Relaxed structures: InGa6P7

In InGa6P7, one Ga atom in 18 (site 1 of 6) was replaced by Al, Zn or Pb. All runs used one cell of 42 atoms, in which the atoms and the lattice relaxed.

InGa6P7 (R3m), relaxed in r2SCAN+rVV10:
{"group": "R3m", "cell": {"a": 3.886, "c": 66.856}, "sites": [["Ga", "3a", 0, 0, 0.1443], ["Ga", "3a", 0, 0, 0.2844], ["Ga", "3a", 0, 0, 0.4309], ["Ga", "3a", 0, 0, 0.571], ["Ga", "3a", 0, 0, 0.8576], ["Ga", "3a", 0, 0, 0.9978], ["In", "3a", 0, 0, 0.7147], ["P", "3a", 0, 0, 0.0328], ["P", "3a", 0, 0, 0.1795], ["P", "3a", 0, 0, 0.3196], ["P", "3a", 0, 0, 0.4661], ["P", "3a", 0, 0, 0.6062], ["P", "3a", 0, 0, 0.7527], ["P", "3a", 0, 0, 0.8929]]}

Al substituting for Ga (site 1 of 6) in InGa6P7 (R3m), 1 in 18, relaxed in r2SCAN:
42
Lattice="0 -6.7523 -0.0002 -5.8469 -3.3762 -0.0001 0 2.2502 -22.3534" pbc="T T T"
Al -3.898 -4.502 -22.207
Ga 0 -4.502 -22.201
Ga -1.949 -1.126 -22.201
P -3.898 -6.754 -21.433
P -1.948 -3.376 -21.433
P -0.001 0 -21.433
Ga -3.898 -6.755 -19.07
Ga -1.947 -3.376 -19.07
Ga -0.002 0 -19.07
P -5.846 -5.627 -18.297
P -1.95 -5.627 -18.297
P -3.898 -2.252 -18.297
Ga -1.949 -5.627 -15.937
Ga -3.898 -2.251 -15.937
Ga 0 -2.251 -15.937
P -3.898 -4.502 -15.165
P 0 -4.502 -15.165
P -1.949 -1.126 -15.165
Ga -3.898 -4.502 -12.804
Ga 0 -4.502 -12.805
Ga -1.949 -1.126 -12.805
P -3.898 -6.753 -12.033
P -1.949 -3.376 -12.033
P 0 0 -12.033
Ga -3.898 -6.753 -9.673
Ga -1.949 -3.376 -9.672
Ga 0 0 -9.672
P -1.949 -5.627 -8.901
P -3.898 -2.251 -8.901
P 0 -2.251 -8.901
Ga -1.949 -5.627 -6.54
Ga -3.898 -2.251 -6.54
Ga 0 -2.251 -6.54
P -3.898 -4.501 -5.767
P 0 -4.502 -5.767
P -1.949 -1.126 -5.767
In -3.898 -4.501 -3.221
In -0.001 -4.502 -3.221
In -1.948 -1.126 -3.221
P -3.898 -6.752 -2.199
P -1.949 -3.376 -2.197
P 0 0 -2.197

Al substituting for Ga (site 1 of 6) in InGa6P7 (R3m), 1 in 18, relaxed in PBEsol (doubtful: it relaxed to a cell whose proportions differ from the given one's by over 8%):
42
Lattice="0 -6.7343 -0.0003 -5.8308 -3.3672 -0.0001 0 2.2438 -22.2888" pbc="T T T"
Al -3.887 -4.49 -22.144
Ga 0 -4.491 -22.139
Ga -1.944 -1.123 -22.139
P -3.887 -6.739 -21.373
P -1.94 -3.366 -21.373
P -0.004 0.001 -21.372
Ga -3.887 -6.738 -19.015
Ga -1.942 -3.367 -19.015
Ga -0.002 0 -19.015
P -5.83 -5.612 -18.245
P -1.944 -5.612 -18.245
P -3.887 -2.247 -18.245
Ga -1.944 -5.612 -15.89
Ga -3.887 -2.246 -15.89
Ga 0 -2.245 -15.89
P -3.887 -4.49 -15.121
P 0 -4.49 -15.122
P -1.944 -1.123 -15.122
Ga -3.887 -4.49 -12.766
Ga 0 -4.49 -12.766
Ga -1.944 -1.123 -12.766
P -3.887 -6.735 -11.998
P -1.944 -3.368 -11.998
P 0 0 -11.997
Ga -3.887 -6.735 -9.643
Ga -1.944 -3.368 -9.642
Ga 0 0 -9.642
P -1.944 -5.612 -8.874
P -3.887 -2.245 -8.874
P 0 -2.245 -8.874
Ga -1.944 -5.612 -6.518
Ga -3.887 -2.245 -6.518
Ga 0 -2.245 -6.518
P -3.887 -4.489 -5.748
P 0 -4.49 -5.748
P -1.943 -1.123 -5.748
In -3.887 -4.488 -3.215
In -0.002 -4.491 -3.215
In -1.942 -1.124 -3.215
P -3.887 -6.735 -2.198
P -1.944 -3.367 -2.194
P 0 0 -2.194

Al substituting for Ga (site 1 of 6) in InGa6P7 (R3m), 1 in 18, relaxed in r2SCAN+rVV10:
42
Lattice="0 -6.7323 -0.0002 -5.8294 -3.3662 -0.0001 0 2.2434 -22.292" pbc="T T T"
Al -3.886 -4.489 -22.145
Ga 0 -4.489 -22.139
Ga -1.943 -1.123 -22.139
P -3.886 -6.735 -21.373
P -1.941 -3.366 -21.373
P -0.002 0.001 -21.373
Ga -3.886 -6.735 -19.016
Ga -1.941 -3.366 -19.016
Ga -0.002 0.001 -19.016
P -5.829 -5.61 -18.246
P -1.944 -5.61 -18.246
P -3.886 -2.246 -18.246
Ga -1.943 -5.611 -15.892
Ga -3.886 -2.245 -15.892
Ga 0 -2.245 -15.892
P -3.886 -4.489 -15.123
P 0 -4.489 -15.123
P -1.943 -1.122 -15.123
Ga -3.886 -4.489 -12.769
Ga 0 -4.489 -12.769
Ga -1.943 -1.123 -12.769
P -3.886 -6.733 -12
P -1.943 -3.366 -12
P 0 0 -12
Ga -3.886 -6.733 -9.646
Ga -1.943 -3.366 -9.646
Ga 0 0 -9.646
P -1.943 -5.61 -8.877
P -3.886 -2.244 -8.877
P 0 -2.244 -8.877
Ga -1.943 -5.611 -6.523
Ga -3.886 -2.244 -6.523
Ga 0 -2.244 -6.523
P -3.886 -4.488 -5.752
P 0 -4.489 -5.752
P -1.943 -1.122 -5.752
In -3.886 -4.487 -3.215
In -0.001 -4.489 -3.215
In -1.942 -1.123 -3.215
P -3.886 -6.732 -2.193
P -1.943 -3.366 -2.19
P 0 0 -2.19

Zn substituting for Ga (site 1 of 6) in InGa6P7 (R3m), 1 in 18, relaxed in r2SCAN:
42
Lattice="0 -6.7443 -0.0141 -5.8427 -3.3722 -0.007 0 2.2015 -22.3262" pbc="T T T"
Zn -3.895 -4.533 -22.145
Ga -0.001 -4.536 -22.132
Ga -1.946 -1.163 -22.125
P -3.895 -6.789 -21.433
P -5.84 -3.42 -21.424
P -1.951 -3.42 -21.424
Ga -3.895 -6.777 -19.086
Ga -1.938 -3.394 -19.08
Ga -0.009 -0.022 -19.073
P -5.838 -5.647 -18.298
P -1.953 -5.647 -18.298
P -3.895 -2.284 -18.294
Ga -5.84 -5.641 -15.946
Ga -1.95 -5.641 -15.946
Ga -3.895 -2.272 -15.94
P -3.895 -4.521 -15.164
P 0 -4.521 -15.169
P -1.948 -1.149 -15.162
Ga -3.895 -4.516 -12.807
Ga 0 -4.517 -12.811
Ga -1.948 -1.145 -12.804
P -3.895 -6.768 -12.044
P -1.947 -3.395 -12.035
P -0.001 -0.023 -12.028
Ga -3.895 -6.766 -9.682
Ga -1.947 -3.393 -9.673
Ga 0 -0.021 -9.666
P -5.842 -5.644 -8.91
P -1.949 -5.644 -8.91
P -3.895 -2.272 -8.903
Ga -5.84 -5.645 -6.544
Ga -1.95 -5.645 -6.544
Ga -3.895 -2.27 -6.536
P -3.895 -4.519 -5.771
P -0.003 -4.524 -5.775
P -1.944 -1.152 -5.768
In -5.827 -7.873 -3.228
In -3.895 -4.526 -3.214
In -1.963 -1.129 -3.213
P -3.895 -6.769 -2.174
P -1.946 -3.392 -2.178
P -0.001 -0.02 -2.171

Zn substituting for Ga (site 1 of 6) in InGa6P7 (R3m), 1 in 18, relaxed in PBEsol (doubtful: it relaxed to a cell whose proportions differ from the given one's by over 8%):
42
Lattice="0 -6.7251 -0.0152 -5.8253 -3.3625 -0.0076 0 2.1913 -22.2506" pbc="T T T"
Zn -3.884 -4.524 -22.069
Ga -0.001 -4.527 -22.058
Ga -1.94 -1.164 -22.05
P -3.884 -6.765 -21.371
P -5.816 -3.417 -21.36
P -1.951 -3.417 -21.36
Ga -3.884 -6.762 -19.028
Ga -1.933 -3.388 -19.02
Ga -0.009 -0.026 -19.013
P -5.82 -5.635 -18.242
P -1.947 -5.635 -18.242
P -3.884 -2.281 -18.237
Ga -5.823 -5.629 -15.895
Ga -1.944 -5.629 -15.895
Ga -3.884 -2.269 -15.888
P -3.884 -4.511 -15.116
P 0 -4.512 -15.122
P -1.942 -1.15 -15.114
Ga -3.884 -4.506 -12.764
Ga 0 -4.507 -12.769
Ga -1.942 -1.144 -12.761
P -3.884 -6.752 -12.004
P -1.941 -3.388 -11.995
P -0.001 -0.025 -11.987
Ga -3.884 -6.748 -9.648
Ga -1.941 -3.385 -9.638
Ga 0 -0.022 -9.631
P -5.824 -5.629 -8.878
P -1.943 -5.629 -8.878
P -3.884 -2.266 -8.87
Ga -5.823 -5.628 -6.518
Ga -1.944 -5.629 -6.518
Ga -3.884 -2.263 -6.509
P -0.003 -4.511 -5.751
P -3.884 -4.507 -5.747
P -1.939 -1.148 -5.744
In -5.808 -7.85 -3.218
In -3.884 -4.516 -3.203
In -1.959 -1.125 -3.202
P -3.884 -6.75 -2.158
P -1.94 -3.383 -2.172
P -0.002 -0.02 -2.165

Zn substituting for Ga (site 1 of 6) in InGa6P7 (R3m), 1 in 18, relaxed in r2SCAN+rVV10:
42
Lattice="0 -6.7242 -0.0067 -5.8236 -3.3621 -0.0033 0 2.2193 -22.2661" pbc="T T T"
Zn -3.882 -4.501 -22.076
Ga -0.001 -4.502 -22.065
Ga -1.941 -1.14 -22.061
P -3.882 -6.743 -21.366
P -5.82 -3.386 -21.361
P -1.945 -3.386 -21.361
Ga -3.882 -6.745 -19.026
Ga -1.933 -3.371 -19.023
Ga -0.008 -0.008 -19.019
P -5.818 -5.615 -18.241
P -1.946 -5.615 -18.241
P -3.882 -2.262 -18.239
Ga -5.822 -5.613 -15.895
Ga -1.943 -5.613 -15.895
Ga -3.882 -2.254 -15.892
P -3.882 -4.495 -15.116
P 0 -4.495 -15.122
P -1.941 -1.133 -15.119
Ga -3.882 -4.492 -12.766
Ga 0 -4.493 -12.77
Ga -1.941 -1.131 -12.767
P -3.882 -6.736 -12.002
P -1.941 -3.373 -11.998
P -0.001 -0.011 -11.994
Ga -3.882 -6.735 -9.648
Ga -1.941 -3.372 -9.642
Ga 0 -0.01 -9.639
P -5.823 -5.615 -8.879
P -1.942 -5.615 -8.879
P -3.882 -2.252 -8.876
Ga -5.821 -5.615 -6.52
Ga -1.943 -5.615 -6.52
Ga -3.882 -2.25 -6.516
P -3.882 -4.492 -5.752
P -0.003 -4.496 -5.754
P -1.938 -1.134 -5.75
In -5.808 -7.843 -3.212
In -3.882 -4.507 -3.205
In -1.957 -1.118 -3.205
P -3.882 -6.735 -2.156
P -1.941 -3.371 -2.167
P -0.001 -0.009 -2.164

Pb substituting for Ga (site 1 of 6) in InGa6P7 (R3m), 1 in 18, spin-polarized, relaxed in r2SCAN:
42
Lattice="0 -6.801 0.0012 -5.8915 -3.4005 0.0006 0 2.2709 -22.5153" pbc="T T T"
Ga -5.889 -7.931 -22.354
Pb -3.928 -4.532 -22.39
Ga -1.966 -1.13 -22.356
P -1.753 -3.277 -21.484
P -3.928 -0.241 -21.48
P -0.211 0.124 -21.485
Ga -3.928 -6.833 -19.128
Ga -1.935 -3.382 -19.132
Ga -0.029 0.019 -19.132
P -5.873 -5.654 -18.37
P -1.983 -5.654 -18.37
P -3.928 -2.288 -18.37
Ga -5.882 -5.66 -16.003
Ga -1.974 -5.66 -16.003
Ga -3.928 -2.277 -16.003
P -0.001 -4.533 -15.252
P -1.963 -1.132 -15.253
P -3.928 -4.532 -15.225
Ga -3.928 -4.531 -12.868
Ga -0.001 -4.533 -12.886
Ga -1.963 -1.133 -12.886
P -3.928 -6.803 -12.126
P -1.962 -3.398 -12.116
P -0.002 0.003 -12.116
Ga -3.928 -6.801 -9.766
Ga -1.962 -3.397 -9.751
Ga -0.002 0.003 -9.752
P -5.885 -5.668 -8.995
P -1.97 -5.668 -8.995
P -3.928 -2.259 -8.995
Ga -5.884 -5.67 -6.631
Ga -1.971 -5.67 -6.631
Ga -3.928 -2.257 -6.633
P -3.928 -4.513 -5.869
P -0.017 -4.543 -5.869
P -1.947 -1.142 -5.869
In -0.059 -4.564 -3.316
In -3.928 -4.462 -3.317
In -1.905 -1.163 -3.317
P -3.928 -6.797 -2.532
P -1.964 -3.397 -2.21
P 0 0.004 -2.21

Pb substituting for Ga (site 1 of 6) in InGa6P7 (R3m), 1 in 18, spin-polarized, relaxed in PBEsol (doubtful: it relaxed to a cell whose proportions differ from the given one's by over 8%):
42
Lattice="0 -6.786 0.0016 -5.8791 -3.393 0.0008 0 2.2672 -22.4097" pbc="T T T"
Ga -5.876 -7.912 -22.261
Pb -3.919 -4.52 -22.268
Ga -1.963 -1.126 -22.263
P -1.756 -3.273 -21.387
P -3.919 -0.23 -21.382
P -0.204 0.12 -21.388
Ga -3.919 -6.814 -19.029
Ga -1.932 -3.374 -19.033
Ga -0.027 0.019 -19.034
P -5.861 -5.641 -18.289
P -1.978 -5.641 -18.289
P -3.919 -2.281 -18.289
Ga -5.869 -5.647 -15.924
Ga -1.969 -5.647 -15.924
Ga -3.919 -2.271 -15.925
P -3.919 -4.521 -15.157
P -0.001 -4.522 -15.185
P -1.959 -1.129 -15.186
Ga -3.919 -4.521 -12.803
Ga -0.001 -4.523 -12.823
Ga -1.958 -1.13 -12.824
P -3.919 -6.788 -12.073
P -1.957 -3.39 -12.062
P -0.002 0.003 -12.063
Ga -3.919 -6.785 -9.72
Ga -1.958 -3.389 -9.705
Ga -0.002 0.004 -9.705
P -5.873 -5.654 -8.953
P -1.966 -5.654 -8.953
P -3.919 -2.254 -8.954
Ga -5.872 -5.658 -6.596
Ga -1.967 -5.658 -6.596
Ga -3.919 -2.253 -6.598
P -3.919 -4.506 -5.839
P -0.014 -4.532 -5.839
P -1.945 -1.139 -5.84
In -3.919 -4.457 -3.304
In -0.054 -4.55 -3.303
In -1.905 -1.157 -3.304
P -3.919 -6.781 -2.491
P -1.96 -3.388 -2.21
P 0.001 0.005 -2.211

Pb substituting for Ga (site 1 of 6) in InGa6P7 (R3m), 1 in 18, spin-polarized, relaxed in r2SCAN+rVV10:
42
Lattice="0 -6.7791 0.001 -5.8712 -3.3896 0.0005 0 2.263 -22.4486" pbc="T T T"
Ga -5.87 -7.907 -22.287
Pb -3.914 -4.519 -22.327
Ga -1.958 -1.128 -22.288
P -1.749 -3.267 -21.418
P -3.914 -0.24 -21.415
P -0.208 0.122 -21.419
Ga -3.914 -6.81 -19.071
Ga -1.929 -3.372 -19.074
Ga -0.028 0.018 -19.074
P -5.852 -5.637 -18.315
P -1.976 -5.637 -18.315
P -3.914 -2.28 -18.315
Ga -5.861 -5.642 -15.955
Ga -1.967 -5.642 -15.955
Ga -3.914 -2.27 -15.955
P -3.914 -4.517 -15.179
P -0.001 -4.518 -15.208
P -1.956 -1.129 -15.208
Ga -3.914 -4.517 -12.828
Ga -0.001 -4.519 -12.848
Ga -1.956 -1.13 -12.848
P -3.914 -6.781 -12.091
P -1.955 -3.387 -12.08
P -0.002 0.003 -12.08
Ga -3.914 -6.779 -9.738
Ga -1.955 -3.386 -9.722
Ga -0.002 0.003 -9.722
P -5.864 -5.65 -8.969
P -1.964 -5.65 -8.969
P -3.914 -2.251 -8.969
Ga -5.863 -5.652 -6.612
Ga -1.965 -5.652 -6.612
Ga -3.914 -2.249 -6.613
P -3.914 -4.497 -5.852
P -0.017 -4.528 -5.853
P -1.94 -1.139 -5.853
In -0.061 -4.551 -3.31
In -3.914 -4.445 -3.31
In -1.896 -1.161 -3.31
P -3.914 -6.775 -2.529
P -1.957 -3.386 -2.2
P 0 0.004 -2.2
